Relaxed structures: K3HfNb2O9

One point defect at a time was put into K3HfNb2O9: K vacancy (site 1 of 2); Hf-on-Nb antisite; Nb interstitial. The perfect cell has 30 atoms. Its lattice was held, and the atoms relaxed.

K3HfNb2O9 (P-3m1), relaxed in r2SCAN (VASP):
{"group": "P-3m1", "cell": {"a": 5.718, "c": 7.004}, "sites": [["Hf", "1b", 0, 0, 0.5], ["K", "1a", 0, 0, 0], ["K", "2d", "1/3", "2/3", 0.3312], ["Nb", "2d", "1/3", "2/3", 0.8304], ["O", "3e", 0, 0.5, 0], ["O", "6i", 0.1703, 0.3405, 0.6722]]}

K3HfNb2O9 (P-3m1), relaxed in PBEsol (Quantum ESPRESSO):
{"group": "P-3m1", "cell": {"a": 5.705, "c": 6.99}, "sites": [["Hf", "1b", 0, 0, 0.5], ["K", "1a", 0, 0, 0], ["K", "2d", "1/3", "2/3", 0.3313], ["Nb", "2d", "1/3", "2/3", 0.8314], ["O", "3e", 0, 0.5, 0], ["O", "6i", 0.1704, 0.3407, 0.6726]]}

A neutral K vacancy (site 1 of 2) in K3HfNb2O9 (P-3m1), 30-atom cell, relaxed in r2SCAN (VASP):
{"group": "P-3m1", "cell": {"a": 5.718, "c": 14.009}, "sites": [["Hf", "2c", 0, 0, 0.245], ["K", "1b", 0, 0, 0.5], ["K", "2d", "1/3", "2/3", 0.1633], ["K", "2d", "1/3", "2/3", 0.6659], ["Nb", "2d", "1/3", "2/3", 0.4137], ["Nb", "2d", "1/3", "2/3", 0.9186], ["O", "3e", 0, 0.5, 0], ["O", "3f", 0, 0.5, 0.5], ["O", "6i", 0.17, 0.34, 0.3355], ["O", "6i", 0.1728, 0.3456, 0.835]]}

A neutral K vacancy (site 1 of 2) in K3HfNb2O9 (P-3m1), 30-atom cell, relaxed in PBEsol (Quantum ESPRESSO):
{"group": "P-3m1", "cell": {"a": 5.705, "c": 13.98}, "sites": [["Hf", "2c", 0, 0, 0.2453], ["K", "1b", 0, 0, 0.5], ["K", "2d", "1/3", "2/3", 0.1632], ["K", "2d", "1/3", "2/3", 0.6661], ["Nb", "2d", "1/3", "2/3", 0.4143], ["Nb", "2d", "1/3", "2/3", 0.9187], ["O", "3e", 0, 0.5, 0], ["O", "3f", 0, 0.5, 0.5], ["O", "6i", 0.17, 0.34, 0.3359], ["O", "6i", 0.173, 0.3459, 0.8351]]}

A neutral Hf-on-Nb antisite in K3HfNb2O9 (P-3m1), 30-atom cell, relaxed in r2SCAN (VASP):
30
Lattice="5.7181 0 0 -2.859 4.952 0 0 0 14.0089" pbc="T T T"
Nb 2.859 1.651 1.181
O 1.462 0.844 2.251
O 4.256 0.844 2.251
K 0 3.301 2.319
O 2.859 3.263 2.251
Hf 0 0 3.493
O 0 1.651 4.657
K 2.859 1.651 4.672
O -1.429 4.126 4.657
O 1.429 4.126 4.657
Hf 0 3.301 5.839
K 0 0 7.009
O 2.859 0.036 7.06
O 1.461 2.458 7.06
O 4.258 2.458 7.06
Nb 2.859 1.651 8.18
O 1.458 0.842 9.345
O 4.26 0.842 9.345
K 0 3.301 9.348
O 2.859 3.269 9.345
Hf 0 0 10.514
O 0 1.687 11.723
K 2.859 1.651 11.686
O -1.398 4.109 11.723
O 1.398 4.109 11.723
Nb 0 3.301 12.827
K 0 0 14
O -1.428 2.477 13.991
O 1.428 2.477 13.991
O 0 4.95 13.991

A neutral Hf-on-Nb antisite in K3HfNb2O9 (P-3m1), 30-atom cell, relaxed in PBEsol (Quantum ESPRESSO):
30
Lattice="5.7052 0 0 -2.8526 4.9408 0 0 0 13.9802" pbc="T T T"
Nb 2.853 1.647 1.168
O 1.459 0.842 2.24
O 4.246 0.842 2.24
O 2.853 3.256 2.24
K 0 3.294 2.314
Hf 0 0 3.479
O 0 1.648 4.646
O -1.426 4.117 4.646
O 1.426 4.117 4.646
K 2.853 1.647 4.661
Hf 0 3.294 5.831
K 0 0 6.996
O 2.853 0.037 7.05
O 1.458 2.452 7.05
O 4.247 2.452 7.05
Nb 2.853 1.647 8.166
O 1.457 0.841 9.327
O 4.249 0.841 9.327
K 0 3.294 9.331
O 2.853 3.259 9.327
Hf 0 0 10.495
K 2.853 1.647 11.661
O 0 1.684 11.704
O -1.394 4.099 11.704
O 1.394 4.099 11.704
Nb 0 3.294 12.807
K 0 0 13.97
O -1.425 2.471 13.962
O 1.425 2.471 13.962
O 0 4.939 13.962

A neutral Nb interstitial in K3HfNb2O9 (P-3m1), 30-atom cell, relaxed in r2SCAN (VASP):
31
Lattice="5.7181 0 0 -2.859 4.952 0 0 0 14.0089" pbc="T T T"
Nb 2.859 1.81 1.044
O 2.859 3.566 2.147
K 0 3.549 2.234
O 1.508 1.097 2.275
O 4.211 1.097 2.275
Hf 0 0.297 3.215
K 2.859 2.349 4.232
O 0 2.046 4.443
O -1.522 4.541 4.714
O 1.522 4.541 4.714
Nb 0 4.949 5.667
Nb 0 2.397 6.236
O 1.662 1.607 6.74
O 4.056 1.607 6.74
K 2.859 4.364 7.238
O 0 4.066 7.423
Nb 2.859 1.349 8.49
O 1.376 0.623 9.305
O 4.342 0.623 9.305
O 2.859 3.002 9.326
K 0 3.113 9.696
Hf 2.859 4.902 10.72
O -1.385 4.058 11.708
O 1.385 4.058 11.708
O 0 1.618 11.763
K 2.859 1.643 11.79
Nb 0 3.365 12.903
K 0 0.11 13.97
O 2.859 0.1 13.983
O -1.421 2.567 13.986
O 1.421 2.567 13.986

A neutral Nb interstitial in K3HfNb2O9 (P-3m1), 30-atom cell, relaxed in PBEsol (Quantum ESPRESSO):
31
Lattice="5.7052 0 0 -2.8526 4.9408 0 0 0 13.9802" pbc="T T T"
Nb 2.853 1.804 1.044
O 2.853 3.553 2.143
K 0 3.538 2.223
O 1.508 1.094 2.278
O 4.198 1.094 2.278
Hf 0 0.293 3.221
K 2.853 2.343 4.215
O 0 2.05 4.438
O -1.518 4.52 4.718
O 1.518 4.52 4.718
Nb 2.853 0.004 5.667
Nb 0 2.394 6.23
O 1.665 1.604 6.713
O 4.041 1.604 6.713
K 2.853 4.36 7.224
O 0 4.054 7.416
Nb 2.853 1.349 8.458
O 1.369 0.623 9.269
O 4.336 0.623 9.269
O 2.853 2.999 9.297
K 0 3.113 9.684
Hf 2.853 4.893 10.691
O 0 1.619 11.74
O -1.379 4.047 11.678
O 1.379 4.047 11.678
K 2.853 1.642 11.773
Nb 0 3.356 12.878
K 0 0.108 13.945
O 2.853 0.099 13.956
O -1.418 2.56 13.958
O 1.418 2.56 13.958
